Crystal record: HfZrCN (Pmma)

The starting structure is that of HfN (P6_3/mmc), with 1/2 of the N replaced by C and 1/2 of the Hf replaced by Zr in one ordered arrangement.

We optimised the atoms and lattice with plane-wave r2SCAN in our DFT code, keeping the symmetry. For comparison we relaxed it with PBEsol (our DFT code).

Computing times, on virtual CPUs of a shared AMD EPYC server
Method | k-points | One run
r2SCAN (our DFT code) | 7×12×7 | 76 s on 1 CPU
PBEsol (our DFT code) | 7×12×7 | 55 s on 1 CPU
SCAN (VASP) | 7×12×7 | not given
OFR2 (VASP) | 7×12×7 | not given
HSE06 (our DFT code) | 6×10×6 | 55 s on 6 CPUs
HISS (our DFT code) | 6×10×6 | 59 s on 6 CPUs
One run is the wall time to compute the 8-atom cell from scratch, at fixed geometry with those k-points, plus any analysis of its bands, orbitals and charges, which differs between methods.

The formation energy's elemental references include diamond-cubic C. The resistivity is only the part that phonons cause in a perfect, ordered crystal, by the Boltzmann equation with harmonic phonons and no thermal expansion. In tests, half of 74 compounds measured 1.1 to 2 times r2SCAN's value, or 1.2 to 2.1 times PBEsol's, in part from their defects. A quarter measured more, carbides often several times as much, and a few about a third less than was computed. Spin-orbit coupling is left out, and can matter with Hf: in tests with Ta, W, Re, Ir and Pt, leaving it out put the resistivity 4 to 36% low. The mean over directions is the inverse of the mean conductivity, and is near a polycrystal's value.

Orthorhombic, Pmma (No. 51), with a = 5.458 Å, b = 3.230 Å, c = 5.573 Å
C 2d (0, 1/2, 1/2)
N 2a (0, 0, 0)
Zr 2f (3/4, 1/2, 0.166)
Hf 2e (1/4, 0, 0.332)

Formation energy (eV/atom): r2SCAN gives −1.391, PBEsol gives −1.335
Volume per atom (Å³): r2SCAN gives 12.28, PBEsol gives 12.02
Resistivity from phonons at 300 K (mean over directions), in μΩ cm: r2SCAN gives 40.3, PBEsol gives 30.0
Bulk modulus (GPa): PBEsol gives 254

It has no band gap in r2SCAN, and the states at the Fermi level are mainly Zr d, Hf d and C p. It has none in HSE06 or HISS either.

At 0 K, r2SCAN finds no imaginary vibration in a supercell of 128 atoms.